Relaxed structures: CoSi

A uniaxial stress strained CoSi along [110]. Positive strain is tensile. The atoms and the rest of the lattice relaxed, so that the only stress is the imposed one.

CoSi (P213), relaxed in HSE12s (our DFT code):
{"group": "P2_13", "cell": {"a": 4.337}, "sites": [["Co", "4a", 0.1061, 0.1061, 0.1061], ["Si", "4a", 0.0927, 0.5927, 0.9073]]}

CoSi (P213), -2.4% uniaxial strain along [110], relaxed in r2SCAN (our DFT code):
{"group": "P2_1", "cell": {"a": 4.344, "b": 4.414, "c": 4.346, "beta": 91.76}, "sites": [["Co", "2a", 0.1029, 0.1035, 0.8551], ["Co", "2a", 0.3956, 0.895, 0.3527], ["Si", "2a", 0.0947, 0.5942, 0.6567], ["Si", "2a", 0.4069, 0.4073, 0.1557]]}

CoSi (P213), -2.4% uniaxial strain along [110], relaxed in PBEsol (our DFT code):
{"group": "P2_1", "cell": {"a": 4.346, "b": 4.417, "c": 4.349, "beta": 91.76}, "sites": [["Co", "2a", 0.1029, 0.1036, 0.8552], ["Co", "2a", 0.3956, 0.895, 0.3527], ["Si", "2a", 0.0943, 0.5938, 0.6568], ["Si", "2a", 0.4071, 0.4076, 0.1561]]}

CoSi (P213), -2.4% uniaxial strain along [110], relaxed in LDA (VASP):
{"group": "P2_1", "cell": {"a": 4.322, "b": 4.393, "c": 4.324, "beta": 91.77}, "sites": [["Co", "2a", 0.1028, 0.1035, 0.8552], ["Co", "2a", 0.3956, 0.895, 0.3526], ["Si", "2a", 0.0941, 0.5936, 0.6569], ["Si", "2a", 0.4073, 0.4079, 0.1563]]}

CoSi (P213), -2.4% uniaxial strain along [110], relaxed in HSE12s (our DFT code):
{"group": "P2_1", "cell": {"a": 4.301, "b": 4.366, "c": 4.303, "beta": 91.84}, "sites": [["Co", "2a", 0.1044, 0.1047, 0.8574], ["Co", "2a", 0.394, 0.8931, 0.3535], ["Si", "2a", 0.0935, 0.5934, 0.6574], ["Si", "2a", 0.4077, 0.4088, 0.1566]]}

CoSi (P213), -1.2% uniaxial strain along [110], relaxed in r2SCAN (our DFT code):
{"group": "P2_1", "cell": {"a": 4.363, "b": 4.398, "c": 4.364, "beta": 90.87}, "sites": [["Co", "2a", 0.1036, 0.1039, 0.8547], ["Co", "2a", 0.3956, 0.8954, 0.3535], ["Si", "2a", 0.0942, 0.5939, 0.6565], ["Si", "2a", 0.4066, 0.4068, 0.1561]]}

CoSi (P213), -1.2% uniaxial strain along [110], relaxed in PBEsol (our DFT code):
{"group": "P2_1", "cell": {"a": 4.366, "b": 4.401, "c": 4.367, "beta": 90.87}, "sites": [["Co", "2a", 0.1036, 0.1039, 0.8548], ["Co", "2a", 0.3956, 0.8954, 0.3535], ["Si", "2a", 0.0939, 0.5935, 0.6567], ["Si", "2a", 0.4069, 0.4072, 0.1564]]}

CoSi (P213), -1.2% uniaxial strain along [110], relaxed in LDA (VASP):
{"group": "P2_1", "cell": {"a": 4.341, "b": 4.376, "c": 4.342, "beta": 90.87}, "sites": [["Co", "2a", 0.1036, 0.1039, 0.8547], ["Co", "2a", 0.3956, 0.8954, 0.3534], ["Si", "2a", 0.0937, 0.5933, 0.6569], ["Si", "2a", 0.4071, 0.4074, 0.1567]]}

CoSi (P213), -1.2% uniaxial strain along [110], relaxed in HSE12s (our DFT code):
{"group": "P2_1", "cell": {"a": 4.319, "b": 4.35, "c": 4.319, "beta": 90.92}, "sites": [["Co", "2a", 0.1431, 0.3947, 0.8947], ["Co", "2a", 0.3545, 0.1064, 0.3938], ["Si", "2a", 0.1571, 0.5919, 0.4076], ["Si", "2a", 0.3427, 0.907, 0.9066]]}

CoSi (P213), +1.2% uniaxial strain along [110], relaxed in r2SCAN (our DFT code):
{"group": "P2_1", "cell": {"a": 4.403, "b": 4.368, "c": 4.403, "beta": 90.86}, "sites": [["Co", "2a", 0.1049, 0.8952, 0.6461], ["Co", "2a", 0.3959, 0.1041, 0.1449], ["Si", "2a", 0.0928, 0.4065, 0.8437], ["Si", "2a", 0.4063, 0.5941, 0.3434]]}

CoSi (P213), +1.2% uniaxial strain along [110], relaxed in PBEsol (our DFT code):
{"group": "P2_1", "cell": {"a": 4.405, "b": 4.37, "c": 4.406, "beta": 90.85}, "sites": [["Co", "2a", 0.105, 0.8953, 0.6461], ["Co", "2a", 0.3959, 0.1041, 0.1449], ["Si", "2a", 0.0926, 0.4068, 0.8433], ["Si", "2a", 0.4066, 0.5938, 0.3431]]}

CoSi (P213), +1.2% uniaxial strain along [110], relaxed in LDA (VASP):
{"group": "P2_1", "cell": {"a": 4.38, "b": 4.346, "c": 4.381, "beta": 90.86}, "sites": [["Co", "2a", 0.105, 0.8953, 0.6462], ["Co", "2a", 0.3959, 0.1041, 0.1449], ["Si", "2a", 0.0924, 0.407, 0.843], ["Si", "2a", 0.4068, 0.5936, 0.3429]]}

CoSi (P213), +1.2% uniaxial strain along [110], relaxed in HSE12s (our DFT code):
{"group": "P2_1", "cell": {"a": 4.355, "b": 4.322, "c": 4.355, "beta": 90.9}, "sites": [["Co", "2a", 0.1424, 0.8944, 0.3939], ["Co", "2a", 0.355, 0.6066, 0.8929], ["Si", "2a", 0.1575, 0.0921, 0.9079], ["Si", "2a", 0.3423, 0.4069, 0.4068]]}

CoSi (P213), +2.4% uniaxial strain along [110], relaxed in r2SCAN (our DFT code):
{"group": "P2_1", "cell": {"a": 4.422, "b": 4.354, "c": 4.424, "beta": 91.69}, "sites": [["Co", "2a", 0.1056, 0.8948, 0.6465], ["Co", "2a", 0.3962, 0.104, 0.1441], ["Si", "2a", 0.092, 0.4066, 0.8437], ["Si", "2a", 0.4063, 0.5946, 0.3432]]}

CoSi (P213), +2.4% uniaxial strain along [110], relaxed in PBEsol (our DFT code):
{"group": "P2_1", "cell": {"a": 4.425, "b": 4.356, "c": 4.427, "beta": 91.69}, "sites": [["Co", "2a", 0.1056, 0.8948, 0.6465], ["Co", "2a", 0.3962, 0.104, 0.1441], ["Si", "2a", 0.0918, 0.4069, 0.8432], ["Si", "2a", 0.4066, 0.5943, 0.343]]}

CoSi (P213), +2.4% uniaxial strain along [110], relaxed in LDA (VASP):
{"group": "P2_1", "cell": {"a": 4.399, "b": 4.331, "c": 4.402, "beta": 91.7}, "sites": [["Co", "2a", 0.1056, 0.8949, 0.6466], ["Co", "2a", 0.3962, 0.1039, 0.1441], ["Si", "2a", 0.0916, 0.4071, 0.8429], ["Si", "2a", 0.4068, 0.5941, 0.3427]]}

CoSi (P213), +2.4% uniaxial strain along [110], relaxed in SG4 (VASP):
{"group": "P2_1", "cell": {"a": 4.424, "b": 4.356, "c": 4.426, "beta": 91.7}, "sites": [["Co", "2a", 0.1054, 0.895, 0.6467], ["Co", "2a", 0.3964, 0.1037, 0.1442], ["Si", "2a", 0.092, 0.4068, 0.8436], ["Si", "2a", 0.4064, 0.5945, 0.3433]]}

CoSi (P213), +2.4% uniaxial strain along [110], relaxed in HSE12s (our DFT code):
{"group": "P2_1", "cell": {"a": 4.373, "b": 4.309, "c": 4.376, "beta": 91.76}, "sites": [["Co", "2a", 0.1078, 0.8928, 0.6454], ["Co", "2a", 0.3939, 0.1053, 0.1415], ["Si", "2a", 0.0916, 0.4082, 0.8423], ["Si", "2a", 0.4069, 0.5937, 0.3419]]}

CoSi (P213), +2.4% uniaxial strain along [110], other dimensions held, relaxed in r2SCAN (our DFT code):
{"group": "P2_1", "cell": {"a": 4.436, "b": 4.383, "c": 4.436, "beta": 91.36}, "sites": [["Co", "2a", 0.1059, 0.8944, 0.6458], ["Co", "2a", 0.3955, 0.1046, 0.1439], ["Si", "2a", 0.0922, 0.4068, 0.8434], ["Si", "2a", 0.4065, 0.5943, 0.343]]}

CoSi (P213), +2.4% uniaxial strain along [110], other dimensions held, relaxed in PBEsol (our DFT code):
{"group": "P2_1", "cell": {"a": 4.438, "b": 4.386, "c": 4.438, "beta": 91.36}, "sites": [["Co", "2a", 0.106, 0.8944, 0.6458], ["Co", "2a", 0.3955, 0.1046, 0.1439], ["Si", "2a", 0.092, 0.407, 0.8429], ["Si", "2a", 0.4068, 0.5939, 0.3428]]}

CoSi (P213), +2.4% uniaxial strain along [110], other dimensions held, relaxed in LDA (VASP):
{"group": "P2_1", "cell": {"a": 4.413, "b": 4.361, "c": 4.413, "beta": 91.36}, "sites": [["Co", "2a", 0.106, 0.8945, 0.6459], ["Co", "2a", 0.3955, 0.1045, 0.1439], ["Si", "2a", 0.0918, 0.4073, 0.8426], ["Si", "2a", 0.4071, 0.5937, 0.3425]]}

CoSi (P213), +2.4% uniaxial strain along [110], other dimensions held, relaxed in HSE12s (our DFT code):
{"group": "P2_1", "cell": {"a": 4.389, "b": 4.337, "c": 4.389, "beta": 91.36}, "sites": [["Co", "2a", 0.1088, 0.892, 0.6442], ["Co", "2a", 0.3929, 0.1065, 0.1408], ["Si", "2a", 0.0915, 0.4084, 0.842], ["Si", "2a", 0.4072, 0.5932, 0.3416]]}
